Trigonal Ta2HfGe3C6 from first principles

This crystal was built from Ta2TiSi3C6 (P3m1; itself made from SiC by substitution) by replacing Si by Ge, then replacing Ti by Hf.

r2SCAN: meta-GGA DFT (our DFT code), gave the structure
HSE06: hybrid DFT (our DFT code), relaxed for itself
PBEsol: plane-wave DFT (our DFT code), relaxed for itself

Computing times, on virtual CPUs of a shared AMD EPYC server
Method | k-points | One run
r2SCAN (our DFT code) | 11×11×2 | 76 s on 1 CPU
PBEsol (our DFT code) | 11×11×2 | 46 s on 1 CPU
MGGAC (VASP) | 11×11×2 | not given
SCAN (VASP) | 11×11×2 | not given
HSE06 (our DFT code) | 10×10×2 | 61 s on 6 CPUs
HISS (our DFT code) | 10×10×2 | 68 s on 6 CPUs
One run is the wall time to compute the 12-atom cell from scratch, at fixed geometry with those k-points, plus any analysis of its bands, orbitals and charges, which differs between methods.

The formation energy's elemental references include diamond-cubic C. HSE06 tends to make a metal's bands too wide and its moments too large, so a GGA is often nearer to measurement. The density of states is a broadened average over interpolated bands, and can be 20% or more from the value at the Fermi level itself.

Property | r2SCAN | HSE06 | PBEsol
Formation energy (eV/atom) | 0.174 | 0.251 | 0.285
Volume per atom (Å³) | 13.41 | 13.37 | 13.27
Bulk modulus (GPa) | 180 | n/a | 179
Density of states within 0.4 eV of E_F (states/eV per atom) | 0.28 | 0.25 | 0.30
Shear modulus (GPa) | 79 | n/a | 69
Debye temperature from elasticity (K) | 426 | n/a | 398

It has no band gap in r2SCAN. It has none in HSE06 or HISS either.

At 0 K, PBEsol finds no imaginary vibration at the zone centre, though the machine-learned potential MACE-MPA-0 finds a vibration that is very soft or unstable. In r2SCAN it is unstable against its elements.

The crystal is trigonal (P3m1). Its primitive cell in POSCAR format:
Ta2HfGe3C6
1.0
0 -2.8779 1.6616
0 2.8779 1.6616
-16.8253 0 0
C Ge Hf Ta
6 3 1 2
Direct
0.3333 0.6667 0.8818
0.3333 0.6667 0.3718
0.6667 0.3333 0.7124
0 0 0.2148
0 0 0.529
0.6667 0.3333 0.0405
0 0 0.3359
0.3333 0.6667 0.4934
0.3333 0.6667 0.0024
0 0 0.6627
0.6667 0.3333 0.8335
0.6667 0.3333 0.168